Computed properties of Na2YInO4 (P2/m)

This crystal was built from Na2YBiO4 (P2/m) by replacing Bi by In.

r2SCAN: meta-GGA DFT, gave the structure
HSE06: hybrid DFT, relaxed for itself
PBEsol: plane-wave DFT, relaxed for itself
SevenNet-l3i5: machine-learned potential, relaxed for itself

Computing times, on virtual CPUs of a shared AMD EPYC server
Method | k-points | One run
r2SCAN | 4×7×4 | 28 s on 1 CPU
PBEsol | 4×7×4 | 15 s on 1 CPU
r2SCAN+D3(BJ) | 4×7×4 | 14 s on 1 CPU
r2SCANh | 3×5×3 | 40 s on 1 CPU
HSE06 | 3×5×3 | 31 s on 1 CPU
SevenNet-l3i5 | n/a | under 1 s on 1 CPU
One run is the wall time to compute the 8-atom cell from scratch, at fixed geometry with those k-points, plus any analysis of its bands, orbitals and charges, which differs between methods. Semilocal runs correct the energies, forces and stresses of r2SCANh and HSE06 for a coarse k-mesh, and a single run's time leaves them out.

The HSE06 k-mesh is coarse, which can put its gap about 0.05 eV off.

The crystal is monoclinic (P2/m). Its primitive cell in POSCAR format:
Na2YInO4
1.0
5.8282 0 0.0438
0 3.3301 0
-1.9294 0 5.374
O Na Y In
4 2 1 1
Direct
0.2842 0 0.7578
0.7158 0 0.2422
0.2847 0.5 0.2696
0.7153 0.5 0.7304
0 0 0
0 0.5 0.5
0.5 0.5 0
0.5 0 0.5

Na has 6 O at 2.43 to 2.49 Å; Y has 6 O at 2.26 to 2.29 Å; In has 6 O at 2.23 Å.

Property | r2SCAN | HSE06 | PBEsol | SevenNet-l3i5
Band gap (eV) | 3.24 | 4.12 | 2.56 | n/a
Formation energy (eV/atom) | −2.437 | −2.261 | −2.246 | −2.196
Volume per atom (Å³) | 13.07 | 13.10 | 13.04 | 13.58
Mean static permittivity | 12.0 | n/a | 13.1 | n/a
Bulk modulus (GPa) | n/a | 95 | 92 | 84
Harmonic-mean electron mass (m_e) | 0.344 | 0.342 | 0.317 | n/a
Mean electronic permittivity | 3.49 | n/a | 3.84 | n/a
Shear modulus (GPa) | n/a | 57 | 55 | 48
Debye temperature from elasticity (K) | n/a | 476 | 466 | 440
Highest TO phonon at Γ (cm⁻¹) | 524 | 531 | 508 | 494

In r2SCAN the gap is nearly direct; the valence edge is mainly O p.

At 0 K, r2SCAN finds no imaginary vibration at the zone centre.